ZrReS3Te (P3m1)

ZrReS3Te was modelled from MoReS3Te (P3m1; itself made from MoS2 by substitution) by replacing Mo by Zr.

How was it computed?
PBE+D3(BJ): plane-wave DFT (VASP), gave the structure
LAK: meta-GGA DFT (VASP), at the PBE+D3(BJ) geometry

Computing times, on virtual CPUs of a shared server
Method | k-points | One run
PBE+D3(BJ) (VASP) | 14×14×3 | 2.9 min on 1 CPU
LAK (VASP) | 14×14×3 | 9.3 min on 1 CPU
One run is the wall time to compute the 6-atom cell from scratch, at fixed geometry with those k-points, plus any analysis of its bands, orbitals and charges, which differs between methods.

A machine-learned potential finds that this structure, once disturbed, distorts and gains at least 15 meV per atom. The density of states is a broadened average over interpolated bands, and can be 20% or more from the value at the Fermi level itself. The formation energy's elemental references include the S8 molecule.

Where are the atoms?
The crystal is trigonal (P3m1). Its primitive cell in extended XYZ format, in Å:
6
Lattice="3.3983 0 0 -1.6991 2.943 0 0 0 12.4812" pbc="T T T"
S 0 0 7.495
S 1.699 0.981 4.637
S 1.699 0.981 1.813
Zr 1.699 0.981 9.041
Te 0 0 11.231
Re 0 0 3.226

What does the calculation predict?
Method | Formation energy (eV/atom) | Volume per atom (Å³) | Density of states at E_F (states/eV per atom)
PBE+D3(BJ) | −0.674 | 20.80 | 0.87
LAK | n/a | n/a | 0.75

It has no band gap in PBE+D3(BJ), and the states at the Fermi level are mainly Re d and Zr d.